InCo7O12 (Im-3)

The starting structure is that of NaMn7O12 (Im-3), with Mn replaced by Co, and Na replaced by In.

Method
VASP relaxed the atoms and the lattice in PBE+U, with PBE PAW potentials (O, Co, In_d), a 520 eV cutoff, Gaussian smearing of 0.05 eV, U = 3.32 eV on Co d and 5×5×5 k-points along the computed cell's own vectors. r2SCAN was run once at that geometry, with no U, from the same starting spins. The spins are collinear and spin–orbit coupling is left out, so no moment has an orbital part. An atom's moment is the part within a sphere round it, so the atoms' moments needn't add up to the cell's. In a test, such moments on V to Ni lay typically 0.2 to 0.4 μB from measured ordered moments. In a test, a search of spin orders like the one below ended with antiparallel spins for three in four known antiferromagnets, and with parallel ones for seven in eight ferromagnets.

Computing times, on virtual CPUs of a shared Intel Xeon server
Method | k-points | Work | Runs | Total CPU time
PBE+U (VASP) | 5×5×5 | 1 cell of 20 atoms, relaxed | 11 | 13 h
r2SCAN (VASP) | 5×5×5 | 1 cell of 20 atoms, fixed geometry | 1 | 69 min
A total includes any relaxation, mostly from another method's geometry, and further runs for band edges, spin states, other properties or references, whose cells and meshes can differ.

A machine-learned potential finds that the relaxed structure, once disturbed, distorts and gains about 5 meV per atom or more. The PBE+U formation energy is against the pure elements, each relaxed by the same method but with no U on Co. It includes the fitted corrections of Wang et al. (2021) that the Materials Project uses: −0.687 eV for each O and −1.638 eV for each Co. In a test on known compounds, such values lay typically 0.05 eV per atom from measured enthalpies, and over 0.18 in one case of ten. It doesn't show whether the crystal is stable against other compounds.

Structure
The crystal is cubic (Im-3). Its 20-atom cell in fractional coordinates:
a, b, c = 6.196, 6.196, 6.196 Å; α, β, γ = 109.47°, 109.47°, 109.47°
O 0.8251 0.1315 0.3063
O 0.8251 0.5188 0.6937
O 0.8685 0.6937 0.1749
O 0.4812 0.3063 0.1749
O 0.3063 0.8251 0.1315
O 0.1749 0.8685 0.6937
O 0.6937 0.8251 0.5188
O 0.1749 0.4812 0.3063
O 0.1315 0.3063 0.8251
O 0.3063 0.1749 0.4812
O 0.6937 0.1749 0.8685
O 0.5188 0.6937 0.8251
Co 0.5 0 0
Co 0 0.5 0
Co 0 0.5 0.5
Co 0.5 0.5 0.5
Co 0 0 0.5
Co 0.5 0.5 0
Co 0.5 0 0.5
In 0 0 0

Spin moments in μB, in the same order of atoms:
PBE+U: −0.02 −0.02 0.00 0.00 0.03 −0.02 0.03 −0.02 0.00 0.03 0.03 0.00 −0.01 −0.01 1.94 −0.01 −0.01 1.97 −1.95 0.01
r2SCAN: −0.01 −0.01 0.01 0.01 0.02 −0.01 0.02 −0.01 0.01 0.02 0.02 0.01 −0.01 −0.01 1.85 −0.01 −0.01 1.90 −1.88 0.02

Results
Net spin moment of the 20-atom cell: PBE+U gives 2.00 μB, r2SCAN gives 2.00 μB
Formation energy: PBE+U gives −1.261 eV/atom
Volume: PBE+U gives 9.15 Å³ per atom

In PBE+U the state given has antiparallel spins that don't cancel, and a gap at the computed k-points. Its spins started with sizes of 0.6 μB on some of the Co. The crystal was first relaxed from a start with parallel spins, and one other pattern of signs was then tried at that geometry. That lay 9 meV per atom of Co below the first state, so it was relaxed in its turn and is the one given. The first had parallel spins, with a net moment of 6.00 μB for this cell. So small a difference leaves the true order open. The relaxation kept the symmetry of the atoms and their starting spins. Any distortions of under 0.02 Å were then averaged out.